Relaxed structures: BiVC2

Biaxial strain was applied to BiVC2 in the (0001) plane. Positive strain is tensile. Indices refer to the conventional cell of the ordered crystal (P63mc). The atoms and the rest of the lattice relaxed, so that the only stress is the imposed one.

BiVC2 (P63mc), -2.4% biaxial strain in the (0001) plane, relaxed in PBE+D3(BJ) (VASP):
{"group": "P6_3mc", "cell": {"a": 3.268, "c": 13.851}, "sites": [["Bi", "2b", "1/3", "2/3", 0.4501], ["C", "2a", 0, 0, 0.0401], ["C", "2b", "1/3", "2/3", 0.2079], ["V", "2a", 0, 0, 0.1779]]}

BiVC2 (P63mc), -1.2% biaxial strain in the (0001) plane, relaxed in PBE+D3(BJ) (VASP):
{"group": "P6_3mc", "cell": {"a": 3.308, "c": 13.763}, "sites": [["Bi", "2b", "1/3", "2/3", 0.4507], ["C", "2a", 0, 0, 0.0399], ["C", "2b", "1/3", "2/3", 0.2066], ["V", "2a", 0, 0, 0.1787]]}

BiVC2 (P63mc), +1.2% biaxial strain in the (0001) plane, relaxed in PBE+D3(BJ) (VASP):
{"group": "P6_3mc", "cell": {"a": 3.389, "c": 13.474}, "sites": [["Bi", "2b", "1/3", "2/3", 0.4505], ["C", "2a", 0, 0, 0.0391], ["C", "2b", "1/3", "2/3", 0.2056], ["V", "2a", 0, 0, 0.1807]]}

BiVC2 (P63mc), +2.4% biaxial strain in the (0001) plane, relaxed in PBE+D3(BJ) (VASP):
{"group": "P6_3mc", "cell": {"a": 3.429, "c": 13.234}, "sites": [["Bi", "2b", "1/3", "2/3", 0.4494], ["C", "2a", 0, 0, 0.0383], ["C", "2b", "1/3", "2/3", 0.2062], ["V", "2a", 0, 0, 0.1821]]}

BiVC2 (P63mc), +2.4% biaxial strain in the (0001) plane, other dimensions held, relaxed in PBE+D3(BJ) (VASP):
{"group": "P6_3mc", "cell": {"a": 3.429, "c": 13.651}, "sites": [["Bi", "2b", "1/3", "2/3", 0.4533], ["C", "2a", 0, 0, 0.0398], ["C", "2b", "1/3", "2/3", 0.203], ["V", "2a", 0, 0, 0.1799]]}
